Computed properties of KNaSrCaI6 (R3)

This crystal was built from KNaSr2Br6 (R3) by replacing 50% of the Sr by Ca in an ordered pattern, then replacing Br by I.

How was it computed?
VASP relaxed the cell in HSE06, with PBE PAW potentials (Na_pv, K_sv, Ca_sv, Sr_sv, I_GW), a 450 eV cutoff, Gaussian smearing of 0.02 eV, 25% exact exchange screened at 0.2 1/Å, and energies, forces and stresses corrected to twice the k-points along each axis by r2SCAN's change. A copy was also relaxed with r2SCAN (VASP).

Computing times, on virtual CPUs of a shared Intel Xeon server
Method | k-points | One run
HSE06 (VASP) | 2×2×2 | 5.6 min on 2 CPUs
r2SCAN (VASP) | 4×4×4 | 4.7 min on 2 CPUs
TPSS (VASP) | 4×4×4 | 11 min on 1 CPU
rMS-RPBEl (VASP) | 4×4×4 | 9 min on 1 CPU
CAM-B3LYP (VASP) | 2×2×2 | 5.1 min on 4 CPUs
One run is the wall time to compute the 10-atom cell from scratch, at fixed geometry with those k-points, plus any analysis of its bands, orbitals and charges, which differs between methods. Semilocal runs correct the energies, forces and stresses of HSE06 (VASP) and CAM-B3LYP (VASP) for a coarse k-mesh, and a single run's time leaves them out.

Spin-orbit coupling is left out of the properties listed below, though the crystal holds I. The formation energy's elemental references include the I2 molecule. The HSE06 k-mesh is coarse, which can put its gap about 0.05 eV off.

Where are the atoms?
The crystal is trigonal (R3). Its primitive cell in fractional coordinates:
a, b, c = 8.802, 8.802, 8.802 Å; α, β, γ = 56.6°, 56.6°, 56.6°
Na 0.5104 0.5104 0.5104
K 0.0015 0.0015 0.0015
I 0.4435 0.8033 0.0907
I 0.8033 0.0907 0.4435
I 0.0907 0.4435 0.8033
I 0.5748 0.3431 0.9199
I 0.3431 0.9199 0.5748
I 0.9199 0.5748 0.3431
Ca 0.7055 0.7055 0.7055
Sr 0.2017 0.2017 0.2017

What does the calculation predict?
Property | HSE06 | r2SCAN
Band gap (eV) | 4.96 | 4.69
Formation energy (eV/atom) | −1.761 | −1.900
Volume per atom (Å³) | 44.43 | 43.92

In HSE06 the gap is direct; the valence edge is mainly I p; the conduction edge is mainly I s. CAM-B3LYP typically makes a semiconductor's gap 2.5 eV too wide. The hybrid CAM-B3LYP in the program VASP disagrees on the band gap, giving 7.63 eV.

What is known of its stability?
At 0 K, the machine-learned potential MACE-MPA-0 finds no imaginary vibration in a supercell of 80 atoms.